Orthorhombic AlB2P2As from first principles

The starting structure is that of BP (F-43m), with 1/3 of the P replaced by As and 1/3 of the B replaced by Al in one ordered arrangement.

Method
GPAW relaxed the cell in PBEsol, with GPAW's PBE PAW data sets, plane waves to 450 eV, Gaussian smearing of 0.02 eV. That geometry also served for the hybrid HSE03 (VASP) and PBE (VASP). A copy was also relaxed with the machine-learned potential PET-OMat-S+D3(BJ).

Computing times, on virtual CPUs of a shared server
Method | k-points | One run
PBEsol (GPAW) | 8×8×8 | 5.3 min on 2 CPUs
PBE (VASP) | 8×8×8 | not given
HSE03 (VASP) | 4×4×4 | not given
PET-OMat-S+D3(BJ) | n/a | under 1 s on 1 CPU
One run is the wall time to compute the 6-atom cell from scratch, at fixed geometry with those k-points, plus any analysis of its bands, orbitals and charges, which differs between methods.

The formation energy's elemental references include orthorhombic P.

Structure
The crystal is orthorhombic, Imm2 (No. 44), with a = 3.413 Å, b = 3.436 Å, c = 15.250 Å. Its sites are B 2a (0, 0, 0.0144), 2a (0, 0, 0.6568); Al 2a (0, 0, 0.3288); P 2b (0, 1/2, 0.2279), 2b (1/2, 0, 0.0851); As 2b (1/2, 0, 0.4370). Al has 2 As at 2.37 and 2 P at 2.31 Å.

Properties
Property | Method and value
Band gap (eV) | PBEsol gives 0.09, HSE03 gives 0.75, PBE gives 0.19
Formation energy (eV/atom) | PBEsol gives −0.165, PET-OMat-S+D3(BJ) gives −0.175
Volume per atom (Å³) | PBEsol gives 14.90, PET-OMat-S+D3(BJ) gives 14.75
Bulk modulus (GPa) | PET-OMat-S+D3(BJ) gives 118

Stability
At 0 K, PET-OMat-S+D3(BJ) finds no imaginary vibration in a supercell of 24 atoms.